Relaxed structures from a DFT study of Cu on Ti's site in SrTiO3 (Pm-3m)

They can include metastable forms and reference structures, such as a clean host or a free molecule. Learned potentials proposed many of the starting structures, and made any amorphous part.

A periodic cell (CuO36Sr12Ti11, charge -3), relaxed in r2SCAN:
60
Lattice="3.9067 7.8133 3.9067 3.9067 3.9067 -7.8133 -3.9067 7.8133 -3.9067" pbc="T T T"
Cu 1.951 13.575 -9.747
O 1.78 11.579 -9.542
O 2.017 6.052 -7.829
O 1.944 9.503 -7.806
Sr 0.011 11.732 -7.823
O 1.999 13.932 -7.696
O 2.089 11.712 -6.068
Ti 2.001 5.829 -5.855
O 3.908 9.637 -5.919
Ti 1.964 9.72 -5.876
O 0.014 9.934 -5.857
O -0.01 13.507 -5.885
Ti 1.952 13.634 -5.9
O 3.905 17.374 -5.936
O 3.8 6.09 -5.795
Ti -1.94 9.722 -5.845
O 3.911 13.799 -5.782
O 1.764 7.836 -5.656
O 5.738 11.756 -5.68
O 1.804 15.643 -5.624
O -2.01 9.572 -4.036
O 2.027 2.198 -3.95
O 1.881 5.666 -3.901
O -1.891 6.044 -3.918
Sr -3.864 7.814 -3.889
Sr -0.028 7.812 -3.884
Sr 3.959 7.783 -3.944
O 5.813 9.604 -3.912
O 2.049 9.963 -3.933
Sr -0.003 11.631 -3.887
Sr 3.925 11.703 -3.902
O 1.884 13.465 -3.883
Sr 3.94 15.592 -3.923
O 2.143 7.805 -2.171
O 6.02 11.733 -2.15
O -1.768 11.854 -2.179
O 2.105 15.635 -2.197
O 0.118 9.624 -2.065
Ti -1.958 5.86 -1.965
Ti 1.936 9.714 -1.971
Ti 1.97 13.632 -1.98
O 3.886 13.55 -2.028
Ti 1.954 5.828 -1.94
O 0.013 5.998 -1.923
Ti 5.859 9.723 -1.929
O 3.945 9.937 -1.914
O 0.017 13.88 -1.893
O 1.827 3.926 -1.783
O 1.834 11.731 -1.768
Sr -0.03 7.819 -0.051
O 1.971 6.112 -0.024
Sr 3.892 7.783 0.014
O 1.901 9.562 -0.017
Sr -0.03 11.67 -0.046
Sr 3.913 11.695 -0.014
Sr 0.075 3.838 0.056
O 2.087 11.68 1.74
O 3.911 9.63 1.836
Ti 1.961 9.755 1.948
Ti 1.972 5.824 1.958

A periodic cell (CuO36Sr12Ti11, charge -1, atomic moments summing to 2 μB), relaxed in r2SCAN:
60
Lattice="3.9067 7.8133 3.9067 3.9067 3.9067 -7.8133 -3.9067 7.8133 -3.9067" pbc="T T T"
O 1.851 11.696 -9.638
O 1.893 5.995 -7.81
O 2.037 9.627 -7.807
Sr 0.016 11.74 -7.844
O 1.885 13.806 -7.786
O -1.821 7.818 -5.991
O 2.077 11.72 -5.982
Ti 1.975 5.867 -5.86
O 3.887 5.971 -5.924
Ti 1.949 9.768 -5.872
O 0.014 9.9 -5.937
Ti 1.947 13.67 -5.888
O 3.914 13.797 -5.924
O 3.914 9.661 -5.788
Ti -1.954 9.767 -5.839
O 0.001 13.548 -5.778
O 3.906 17.459 -5.793
O 1.84 7.82 -5.723
O 5.756 11.729 -5.725
O 1.835 15.628 -5.724
O 1.892 2.085 -3.905
O 2.021 5.733 -3.895
O -2.006 5.984 -3.908
Sr -3.882 7.836 -3.882
Sr -0.018 7.827 -3.889
Sr 3.923 7.796 -3.936
O -1.874 9.639 -3.933
O 5.925 9.648 -3.899
O 1.899 9.902 -3.911
Sr -0.019 11.698 -3.886
Sr 3.906 11.723 -3.908
O 2.029 13.548 -3.904
Sr 3.909 15.629 -3.916
O 2.084 7.815 -2.083
O 5.967 11.718 -2.073
O -1.838 11.752 -2.078
Ti -1.956 5.88 -1.961
Ti 1.952 5.857 -1.954
O 0.008 5.975 -2.021
Cu -1.949 9.769 -1.955
Ti 1.935 9.758 -1.966
O 3.909 9.883 -2.017
Ti 1.954 13.673 -1.967
O 0.016 13.798 -2.017
O 0.032 9.662 -1.888
Ti 5.859 9.764 -1.948
O 3.921 13.564 -1.884
O 1.846 3.915 -1.825
O 1.861 11.729 -1.827
Sr 0.024 3.887 0.018
O 1.883 6.009 0
Sr -0.023 7.83 -0.026
Sr 3.904 7.812 0.003
O 2.023 9.64 0.003
Sr -0.024 11.702 -0.032
Sr 3.91 11.718 -0.008
O 2.076 11.721 1.826
Ti 1.95 9.77 1.947
Ti 1.952 5.846 1.951
O 3.913 9.652 2.016

A periodic cell (CuO36Sr12Ti11, charge +1), relaxed in r2SCAN:
60
Lattice="3.9067 7.8133 3.9067 3.9067 3.9067 -7.8133 -3.9067 7.8133 -3.9067" pbc="T T T"
Sr 0.034 11.757 -11.684
O 1.946 7.832 -9.769
O 0.005 9.795 -9.766
Ti 1.97 9.727 -9.748
O 1.944 13.728 -7.853
Sr -0.011 7.817 -7.805
Sr 3.932 7.788 -7.786
O 1.946 9.774 -7.815
Sr 3.878 11.745 -7.841
Sr 0.037 11.752 -7.846
O 0.015 5.844 -5.857
O 3.944 5.795 -5.858
Ti 1.915 5.873 -5.861
O 1.976 7.803 -5.874
O 5.801 7.759 -5.906
Ti -1.956 9.778 -5.899
O -0.001 9.761 -5.851
Ti 1.944 9.766 -5.851
O 3.908 9.767 -5.85
O 1.96 11.727 -5.878
O 3.91 13.673 -5.87
Ti 5.859 13.672 -5.86
O 1.956 15.635 -5.861
Ti 1.954 13.661 -5.822
Sr 0.009 3.909 -3.916
O -1.956 5.886 -3.902
O 1.967 5.859 -3.907
Sr -0.031 7.846 -3.87
Sr 3.934 7.78 -3.944
O -1.946 9.713 -3.869
O 5.863 9.74 -3.912
O 1.938 9.766 -3.907
Sr -0.039 11.686 -3.877
Sr 3.897 11.716 -3.898
O 1.954 13.688 -3.923
O 5.861 13.667 -3.91
O 1.951 17.563 -3.892
O -0.002 5.86 -1.963
Ti 1.96 5.858 -1.962
O 3.906 5.864 -1.963
Cu -1.954 9.765 -1.955
O -0.039 9.832 -1.956
Ti 1.991 9.751 -1.951
O 3.891 9.781 -1.957
Ti 5.899 9.766 -1.992
O 1.958 11.727 -1.956
O 5.854 11.71 -1.952
O -0.006 13.643 -1.956
O 1.95 15.616 -1.954
O -0.005 1.952 -1.944
O 1.944 3.898 -1.936
O 1.928 7.822 -1.94
O -1.895 7.867 -1.907
Ti 1.912 13.671 -1.913
O 1.96 5.851 0.001
Sr 3.915 7.81 -0.01
O 1.951 9.772 0.004
Sr -0.034 11.683 -0.034
Ti 1.934 5.899 1.934
O 1.961 7.795 1.956

A periodic cell (CuO36Sr12Ti11, charge -2, atomic moments summing to 1 μB), relaxed in r2SCAN:
60
Lattice="3.9067 7.8133 3.9067 3.9067 3.9067 -7.8133 -3.9067 7.8133 -3.9067" pbc="T T T"
Ti 1.937 9.76 -9.765
O 1.71 11.567 -9.644
O 1.95 5.984 -7.816
O 1.931 9.562 -7.809
Sr 0.002 11.727 -7.829
O 1.96 13.795 -7.808
O 2.145 3.896 -5.963
O -1.741 7.811 -5.978
O 2.127 11.708 -6.001
Ti 1.992 5.856 -5.857
O 3.899 9.588 -5.908
Ti 1.957 9.739 -5.87
O 0.01 9.965 -5.855
O -0.009 13.461 -5.886
Ti 1.944 13.658 -5.917
O 3.897 13.862 -5.863
O 3.888 17.309 -5.899
O 3.828 6.077 -5.846
Ti -1.942 9.759 -5.818
O 1.737 15.618 -5.761
O 1.731 7.813 -5.708
O 5.659 11.755 -5.748
O 1.979 2.062 -3.904
O 1.899 5.713 -3.904
O -1.92 5.932 -3.926
Sr -3.871 7.825 -3.876
Sr -0.036 7.805 -3.878
Sr 3.946 7.8 -3.949
O -1.958 9.63 -3.929
O 5.829 9.68 -3.905
O 2.007 9.898 -3.928
Sr -0.001 11.693 -3.907
Sr 3.904 11.716 -3.911
O 1.923 13.551 -3.929
Sr 3.905 15.601 -3.915
O -1.755 3.857 -2.087
O 2.176 7.799 -2.122
O -1.713 11.857 -2.099
Ti 1.95 5.865 -1.956
O 0.079 9.537 -1.983
Ti 1.919 9.75 -1.97
Cu -1.952 9.755 -1.962
Ti 5.849 9.751 -1.953
O 3.89 13.47 -1.998
Ti 1.963 13.666 -1.965
O 0.008 6.022 -1.923
O 3.925 9.96 -1.932
O 1.763 11.718 -1.869
O 0.02 13.929 -1.928
O 1.781 3.904 -1.83
Sr 0.028 3.87 0.016
O 1.98 6.048 -0.025
Sr -0.02 7.829 -0.026
Sr 3.91 7.819 0
O 1.96 9.628 -0.016
Sr -0.034 11.688 -0.045
Sr 3.91 11.71 -0.013
Ti 1.969 5.849 1.941
O 3.916 9.566 1.941
Ti 1.955 9.76 1.947

A periodic cell (CuO36Sr12Ti11, atomic moments summing to 1 μB), relaxed in r2SCAN:
60
Lattice="3.9067 7.8133 3.9067 3.9067 3.9067 -7.8133 -3.9067 7.8133 -3.9067" pbc="T T T"
Sr 0.03 11.758 -11.686
O 1.876 11.672 -9.632
O 1.927 5.967 -7.803
Sr 0 7.818 -7.818
Sr 3.932 7.788 -7.785
O 2.017 9.63 -7.808
Sr 0.026 11.757 -7.842
O 1.892 13.811 -7.818
O -1.825 7.81 -5.96
O 2.051 11.728 -5.978
O 2.062 3.9 -5.946
Ti 1.93 5.867 -5.857
O 3.968 5.925 -5.913
Ti -1.955 9.773 -5.862
Ti 1.948 9.772 -5.867
Ti 5.843 9.768 -5.87
O 0.013 9.86 -5.922
Ti 1.953 13.667 -5.865
O 3.91 13.784 -5.9
O 3.902 9.699 -5.794
O 0.001 13.585 -5.795
O 1.84 15.636 -5.755
O 3.905 17.463 -5.81
O 1.89 7.803 -5.738
O 5.765 11.731 -5.742
O 1.905 2.05 -3.893
Sr 0.003 3.91 -3.902
O 2.03 5.75 -3.901
O -1.989 5.958 -3.915
Sr -0.016 7.84 -3.878
Sr 3.924 7.787 -3.943
O -1.881 9.634 -3.9
O 5.907 9.673 -3.895
O 1.888 9.885 -3.908
Sr -0.025 11.684 -3.886
Sr 3.905 11.718 -3.919
O 2.014 13.583 -3.917
O 2.033 7.83 -2.069
O -1.863 11.773 -2.084
Ti -1.938 5.863 -1.953
O 0.018 5.935 -2.017
Ti 1.958 5.854 -1.956
Cu -1.948 9.769 -1.954
Ti 1.978 9.761 -1.966
Ti 5.889 9.764 -1.971
O 3.881 9.889 -2.007
O 0.013 13.796 -2.001
O -0.048 9.706 -1.899
O 1.858 11.733 -1.861
O 3.945 13.557 -1.897
Ti 1.923 13.677 -1.945
O 1.871 3.905 -1.83
O 1.901 6.004 -0.002
Sr -0.022 7.838 -0.033
Sr 3.907 7.811 -0.002
O 1.99 9.666 -0.007
Sr -0.027 11.688 -0.039
O 2.063 11.716 1.841
Ti 1.952 9.769 1.948
O 3.916 9.663 1.995

A periodic cell (CuO78Sr26Ti25, charge -3), relaxed in r2SCAN:
130
Lattice="11.72 3.9067 0 0 11.72 -3.9067 3.9067 0 11.72" pbc="T T T"
O 2.07 7.797 -2.131
O 6.032 11.716 -2.101
O 7.821 9.644 -1.981
Ti 1.945 9.833 -1.953
Ti 5.863 9.805 -1.955
Ti 9.768 9.787 -1.952
O 11.717 13.527 -2.001
Ti 9.76 13.69 -1.957
O 3.924 9.887 -1.928
O 11.714 9.893 -1.922
O 7.855 13.809 -1.914
O 5.75 7.827 -1.811
O 1.8 11.63 -1.758
O 9.645 11.737 -1.787
O 1.906 1.755 -0.119
Sr 0.035 0.047 0.027
O 5.956 2.129 -0.025
Sr 3.899 3.894 0.021
Sr 7.817 3.941 0.016
O 5.791 5.732 -0.003
O 9.788 6.043 0.002
O 1.973 6.086 -0.014
Sr 3.908 7.844 0.007
Sr 7.829 7.831 -0.008
O 1.931 9.599 0.016
O 9.741 9.655 0.009
O 5.887 9.943 -0.009
Sr 11.718 11.743 -0.004
Sr 3.87 11.782 -0.048
Sr 7.8 11.753 0.006
O 9.839 13.864 0.003
Sr 11.763 7.803 0.052
O 9.882 3.93 1.816
O 2.107 4.057 1.757
O 5.983 7.859 1.785
O 2.064 11.762 1.813
O 9.879 11.772 1.813
O 4.028 1.801 1.87
O 7.773 5.787 1.909
Ti 9.804 5.877 1.941
O 3.914 9.705 1.92
O 11.705 9.709 1.934
Ti 1.952 9.767 1.944
Ti 5.863 9.792 1.949
O 7.832 13.61 1.896
Ti 9.773 13.693 1.949
Cu 1.96 1.986 1.967
Ti 5.827 1.981 1.969
Ti 1.965 5.852 1.962
Ti 5.871 5.888 1.957
O 3.911 6.067 2
O 11.602 6.073 2.033
Ti 9.766 9.776 1.956
O 7.809 9.953 1.98
O 11.728 13.849 1.996
O 5.749 3.943 2.095
O 1.837 7.89 2.136
O 9.596 7.878 2.101
O 5.757 11.757 2.083
O 5.842 1.835 3.905
Sr 3.881 3.915 3.885
Sr 7.817 3.919 3.893
Sr 11.731 3.971 3.89
O 9.671 5.749 3.931
O 5.891 6.043 3.901
Sr 3.908 7.838 3.909
Sr 7.805 7.83 3.917
Sr 11.745 7.813 3.888
O 5.83 9.625 3.889
O 13.632 9.659 3.931
O 9.791 9.956 3.911
Sr 11.716 11.736 3.916
Sr 3.91 11.754 3.896
Sr 7.823 11.765 3.896
O 9.747 13.565 3.898
O 13.728 13.876 3.919
O 2 2.221 4.029
O 5.97 11.72 5.644
O 5.962 3.943 5.681
O 9.871 7.85 5.717
O 13.782 11.765 5.728
O 3.9 5.787 5.824
O 11.697 5.79 5.844
Ti 13.679 5.868 5.824
O 7.818 9.68 5.817
O 11.737 13.598 5.801
Ti 5.857 1.984 5.884
O 3.921 2.102 5.94
Ti 5.859 5.888 5.868
Ti 9.762 5.876 5.854
O 7.799 6.003 5.915
Ti 5.864 9.816 5.852
Ti 9.768 9.791 5.86
Ti 13.672 9.768 5.873
O 3.914 9.909 5.894
O 11.717 9.917 5.902
Ti 9.773 13.705 5.87
Ti 13.681 13.696 5.854
O 9.652 3.949 6.013
O 5.753 7.838 5.988
O 9.664 11.749 6.005
O 13.567 7.878 6.077
O 5.937 2.133 7.771
Sr 3.911 3.928 7.828
Sr 7.808 3.94 7.825
Sr 11.727 3.927 7.806
O 5.811 5.725 7.799
O 9.783 6.034 7.823
Sr 3.915 7.844 7.814
Sr 11.711 7.818 7.828
Sr 7.816 7.85 7.81
O 9.742 9.641 7.809
O 5.906 9.931 7.792
O 13.705 9.977 7.83
Sr 7.786 11.776 7.834
Sr 11.728 11.757 7.806
O 13.645 13.552 7.816
O 13.598 5.744 7.854
O 9.883 3.931 9.613
O 13.779 7.844 9.637
O 3.897 1.869 9.685
O 7.807 5.748 9.73
Ti 13.681 5.875 9.746
Ti 5.862 1.998 9.805
O 7.839 2.088 9.783
Ti 5.863 5.914 9.783
Ti 9.762 5.889 9.775
O 11.705 5.987 9.821
O 5.75 3.927 9.904
O 13.572 3.939 9.943

A periodic cell (CuO78Sr26Ti25, charge -1, atomic moments summing to 2 μB), relaxed in r2SCAN:
130
Lattice="11.72 3.9067 0 0 11.72 -3.9067 3.9067 0 11.72" pbc="T T T"
O 0.002 5.941 -1.976
O 2.035 7.815 -2.034
Ti 1.952 9.799 -1.951
O 3.916 9.83 -1.978
Ti 5.862 9.768 -1.955
Ti 9.771 9.764 -1.952
O 5.937 11.715 -2.032
O 7.815 13.741 -1.982
Ti 9.758 13.676 -1.958
O 5.788 7.811 -1.869
O 7.818 9.682 -1.929
O 1.891 11.698 -1.891
O 9.693 11.718 -1.872
O 11.72 13.592 -1.929
Sr 0.024 0.029 0.026
O 1.972 1.888 -0.024
O 5.851 2.031 -0.004
Sr 3.887 3.884 0.026
Sr 7.817 3.908 0.005
O 5.886 5.78 0.001
O 1.93 5.943 0
O 9.735 5.94 -0.002
Sr 3.904 7.818 0
Sr 7.819 7.811 0.002
Sr 11.747 7.791 0.025
O 1.981 9.686 0.001
O 9.793 9.687 0.003
O 5.84 9.851 -0.002
Sr 3.886 11.743 -0.027
Sr 7.815 11.726 -0.004
Sr 11.725 11.721 0
O 9.747 13.756 0
O 2.021 3.933 1.89
O 9.825 3.903 1.879
O 3.913 5.947 1.929
Ti 9.797 5.863 1.948
O 11.698 5.928 1.936
O 5.943 7.819 1.871
Ti 5.862 9.77 1.949
O 7.815 9.858 1.93
O 2.037 11.716 1.89
O 9.846 11.727 1.872
O 11.724 13.758 1.925
O 3.932 1.89 1.971
Cu 1.955 1.956 1.953
Ti 5.831 1.955 1.959
O 5.808 3.914 2.027
Ti 1.96 5.831 1.952
O 7.817 5.794 1.982
Ti 5.874 5.862 1.955
O 1.875 7.816 2.035
O 9.692 7.822 2.034
O 3.91 9.687 1.978
O 11.717 9.706 1.979
Ti 1.955 9.756 1.951
Ti 9.772 9.77 1.954
O 5.785 11.723 2.027
O 7.82 13.596 1.982
Ti 9.771 13.678 1.952
O 5.897 1.878 3.909
O 1.939 2.022 3.929
Sr 3.888 3.881 3.88
Sr 7.815 3.907 3.901
Sr 11.744 3.933 3.88
O 1.982 5.796 3.914
O 9.78 5.785 3.912
O 5.837 5.945 3.904
Sr 3.906 7.809 3.903
Sr 7.819 7.814 3.903
Sr 11.749 7.791 3.881
O 5.886 9.685 3.902
O 9.744 9.848 3.908
Sr 3.91 11.725 3.903
Sr 7.817 11.724 3.908
Sr 11.726 11.715 3.906
O 9.805 13.595 3.906
O 13.652 13.748 3.91
O 3.914 2.035 5.846
O 5.942 3.911 5.785
O 7.812 5.949 5.839
Ti 13.677 5.854 5.828
O 9.847 7.817 5.785
O 3.91 9.85 5.832
O 11.725 9.851 5.84
O 5.939 11.718 5.776
O 13.761 11.722 5.789
Ti 5.862 1.955 5.869
O 9.688 3.911 5.941
O 3.909 5.781 5.886
O 11.718 5.783 5.891
Ti 5.86 5.86 5.856
Ti 9.767 5.862 5.857
O 5.779 7.816 5.93
O 13.6 7.818 5.943
O 7.815 9.685 5.881
Ti 5.862 9.771 5.86
Ti 9.769 9.766 5.859
Ti 13.678 9.761 5.86
O 9.693 11.719 5.935
O 11.726 13.589 5.883
Ti 9.768 13.673 5.864
Ti 13.678 13.676 5.862
O 5.842 2.032 7.812
Sr 3.91 3.904 7.816
Sr 7.808 3.909 7.82
Sr 11.726 3.909 7.808
O 5.887 5.792 7.81
O 13.696 5.784 7.814
O 9.735 5.944 7.816
Sr 3.913 7.82 7.816
Sr 7.812 7.82 7.816
Sr 11.721 7.808 7.811
O 9.795 9.688 7.814
O 5.838 9.835 7.806
O 13.655 9.851 7.818
Sr 7.789 11.744 7.84
Sr 11.719 11.723 7.816
O 13.703 13.594 7.815
O 7.821 2.031 9.736
O 9.847 3.905 9.687
O 11.719 5.941 9.739
O 13.753 7.814 9.694
O 3.905 1.875 9.78
Ti 5.863 1.959 9.796
O 5.783 3.915 9.829
O 13.598 3.906 9.843
O 7.816 5.781 9.796
Ti 5.861 5.874 9.771
Ti 9.765 5.859 9.77
Ti 13.677 5.858 9.755

A periodic cell (CuO78Sr26Ti25, charge +1), relaxed in r2SCAN:
130
Lattice="11.72 3.9067 0 0 11.72 -3.9067 3.9067 0 11.72" pbc="T T T"
O 0.005 5.869 -1.957
O 1.938 7.846 -1.965
Ti 1.969 9.733 -1.953
O 3.901 9.771 -1.953
Ti 5.869 9.767 -1.959
O 7.814 9.788 -1.955
O 5.831 11.728 -1.953
O 9.777 11.728 -1.953
O 7.782 13.658 -1.953
Ti 9.801 13.674 -1.954
O 11.713 13.705 -1.952
O 5.869 7.82 -1.944
Ti 9.775 9.76 -1.948
O 1.968 11.768 -1.941
Sr 0.04 0.027 0.033
O 1.938 1.942 0.048
O 5.847 1.96 0.004
Sr 3.872 3.869 0.03
Sr 7.809 3.905 -0.007
O 1.958 5.872 0.003
O 5.879 5.858 0.006
O 9.783 5.866 -0.005
Sr 3.913 7.82 -0.003
Sr 7.807 7.824 0.002
Sr 11.749 7.781 0.039
O 1.946 9.757 -0.002
O 5.864 9.774 0.004
O 9.765 9.759 -0.004
Sr 7.823 11.708 -0.001
Sr 11.71 11.716 0.003
Sr 3.877 11.752 -0.039
O 9.747 13.677 -0.006
Ti 5.895 1.949 1.936
O 3.858 1.97 1.94
O 1.939 3.858 1.941
O 9.752 3.909 1.942
Ti 5.852 9.771 1.946
O 1.944 11.715 1.927
O 9.758 11.713 1.946
Ti 9.77 13.681 1.948
Cu 1.953 1.952 1.953
O 5.875 3.904 1.964
O 3.912 5.829 1.952
O 11.768 5.842 1.965
Ti 1.934 5.896 1.955
Ti 5.823 5.859 1.954
O 7.845 5.876 1.953
Ti 9.735 5.862 1.97
O 1.966 7.783 1.966
O 5.848 7.805 1.953
O 9.797 7.805 1.953
O 7.813 9.744 1.955
Ti 1.949 9.803 1.956
O 3.9 9.758 1.955
Ti 9.76 9.766 1.958
O 11.725 9.762 1.953
O 5.869 11.72 1.979
O 11.719 13.647 1.952
O 5.844 1.947 3.911
O 1.97 1.961 3.858
Sr 3.867 3.878 3.872
Sr 7.817 3.91 3.913
Sr 11.752 3.945 3.879
O 1.96 5.836 3.898
O 5.876 5.865 3.907
O 9.78 5.853 3.902
Sr 3.906 7.822 3.917
Sr 7.808 7.819 3.912
Sr 11.747 7.785 3.879
O 5.857 9.761 3.914
O 9.762 9.769 3.905
Sr 3.909 11.714 3.91
Sr 7.821 11.712 3.902
Sr 11.712 11.726 3.916
O 9.76 13.671 3.907
O 13.668 13.681 3.899
Ti 5.859 1.949 5.823
O 11.729 5.862 5.846
O 13.668 11.721 5.843
O 3.906 1.939 5.856
O 7.806 1.956 5.866
O 5.858 3.9 5.87
O 9.775 3.904 5.865
O 7.819 5.85 5.857
O 3.91 5.867 5.859
Ti 5.853 5.852 5.852
Ti 9.765 5.864 5.866
Ti 13.67 5.877 5.893
O 5.866 7.813 5.877
O 9.761 7.811 5.861
O 13.681 7.808 5.852
O 3.903 9.761 5.86
Ti 5.863 9.761 5.862
O 7.811 9.768 5.863
Ti 9.767 9.765 5.86
O 11.722 9.765 5.858
Ti 13.671 9.773 5.858
O 5.853 11.727 5.867
O 9.771 11.723 5.859
Ti 9.765 13.671 5.854
O 11.714 13.686 5.861
Ti 13.681 13.683 5.866
O 5.851 1.964 7.845
Sr 3.906 3.913 7.808
Sr 7.821 3.906 7.805
Sr 11.71 3.909 7.824
O 5.866 5.854 7.821
O 9.771 5.864 7.813
O 13.682 5.852 7.781
Sr 3.907 7.806 7.803
Sr 7.819 7.809 7.807
Sr 11.713 7.82 7.819
O 5.852 9.791 7.821
O 9.772 9.764 7.815
O 13.677 9.772 7.806
Sr 7.786 11.746 7.841
Sr 11.726 11.713 7.804
O 13.656 13.671 7.812
Ti 5.862 1.937 9.733
O 13.665 7.813 9.741
O 3.907 1.967 9.77
O 7.803 1.954 9.781
O 5.867 3.913 9.795
O 9.757 3.911 9.763
O 13.677 3.914 9.755
Ti 5.862 5.826 9.766
O 7.813 5.888 9.77
Ti 9.761 5.854 9.775
O 11.727 5.857 9.762
Ti 13.676 5.862 9.803

A periodic cell (CuO78Sr26Ti25, charge -2, atomic moments summing to 1 μB), relaxed in r2SCAN:
130
Lattice="11.72 3.9067 0 0 11.72 -3.9067 3.9067 0 11.72" pbc="T T T"
O 2.115 7.771 -2.049
O 7.818 9.575 -1.975
Ti 5.861 9.775 -1.958
Ti 9.761 9.764 -1.956
O 6.055 11.696 -2.025
O 11.716 13.469 -1.966
Ti 9.754 13.673 -1.959
O 5.711 7.8 -1.892
Ti 1.937 9.796 -1.949
O 3.923 9.89 -1.943
O 11.716 9.897 -1.94
O 1.787 11.611 -1.894
O 9.61 11.701 -1.885
O 7.847 13.816 -1.947
Sr 0.023 0.026 0.025
O 1.943 1.884 -0.014
O 5.916 2.019 -0.013
Sr 3.885 3.882 0.028
Sr 7.816 3.914 0.007
O 5.837 5.793 -0.005
O 9.736 5.932 -0.007
O 1.956 5.972 -0.007
Sr 3.907 7.825 -0.007
Sr 7.815 7.805 -0.007
Sr 11.743 7.79 0.032
O 1.947 9.655 0.006
O 9.745 9.699 0.004
O 5.88 9.837 -0.006
Sr 3.882 11.743 -0.037
Sr 7.813 11.73 0.003
Sr 11.716 11.713 0.005
O 9.787 13.741 0.003
O 4.016 1.776 1.935
O 9.904 3.897 1.889
O 2.123 4.019 1.893
O 7.779 5.72 1.943
Ti 1.968 5.833 1.948
Ti 9.793 5.865 1.942
O 6.018 7.834 1.88
O 3.909 9.637 1.939
O 11.702 9.642 1.942
Ti 1.951 9.746 1.949
O 2.105 11.732 1.878
O 9.916 11.735 1.891
Cu 1.956 1.959 1.951
Ti 5.834 1.951 1.962
O 5.722 3.919 2.015
Ti 5.872 5.863 1.956
O 11.611 6.039 1.97
O 3.91 6.069 1.964
O 9.57 7.839 2.023
O 1.787 7.857 2.049
Ti 5.865 9.769 1.952
Ti 9.766 9.76 1.956
O 7.807 9.96 1.972
O 5.701 11.732 2.009
O 7.82 13.528 1.958
Ti 9.775 13.672 1.953
O 11.72 13.854 1.962
O 5.891 1.885 3.911
O 1.963 2.027 3.918
Sr 3.884 3.883 3.879
Sr 7.809 3.901 3.896
Sr 11.74 3.934 3.875
O 9.707 5.795 3.917
O 5.857 5.937 3.903
Sr 3.903 7.814 3.907
Sr 7.804 7.81 3.91
Sr 11.744 7.79 3.876
O 5.844 9.701 3.899
O 13.653 9.732 3.922
O 9.776 9.839 3.909
Sr 3.905 11.728 3.903
Sr 7.818 11.733 3.92
Sr 11.716 11.708 3.908
O 9.767 13.611 3.906
O 13.697 13.764 3.913
O 6.013 3.911 5.78
O 3.901 5.706 5.848
O 11.707 5.72 5.846
Ti 13.676 5.848 5.799
O 9.905 7.818 5.792
O 7.811 9.619 5.841
O 6.011 11.712 5.791
O 13.826 11.726 5.807
O 11.731 13.514 5.836
Ti 5.862 1.954 5.876
O 3.91 2.118 5.863
O 9.604 3.916 5.924
Ti 5.853 5.855 5.861
Ti 9.758 5.855 5.85
O 7.798 6.023 5.881
O 5.702 7.809 5.91
O 13.52 7.822 5.929
Ti 5.858 9.773 5.865
Ti 9.766 9.765 5.859
Ti 13.676 9.757 5.853
O 3.91 9.922 5.868
O 11.719 9.913 5.878
O 9.625 11.716 5.924
Ti 9.77 13.679 5.867
Ti 13.679 13.68 5.857
O 5.869 2.024 7.81
Sr 3.908 3.898 7.814
Sr 7.798 3.904 7.822
Sr 11.73 3.912 7.805
O 5.834 5.774 7.804
O 13.661 5.789 7.814
O 9.762 5.925 7.811
Sr 3.908 7.814 7.812
Sr 7.815 7.825 7.813
Sr 11.713 7.799 7.798
O 9.753 9.695 7.809
O 5.879 9.803 7.796
O 13.689 9.833 7.818
Sr 7.787 11.744 7.842
Sr 11.728 11.725 7.806
O 13.674 13.599 7.814
O 9.924 3.9 9.7
Ti 13.669 5.858 9.746
O 13.828 7.803 9.708
O 3.902 1.791 9.761
Ti 5.856 1.965 9.824
O 7.823 2.095 9.777
O 5.707 3.897 9.837
O 13.52 3.905 9.845
O 7.811 5.684 9.757
Ti 5.859 5.883 9.773
Ti 9.755 5.864 9.768
O 11.711 6.005 9.76
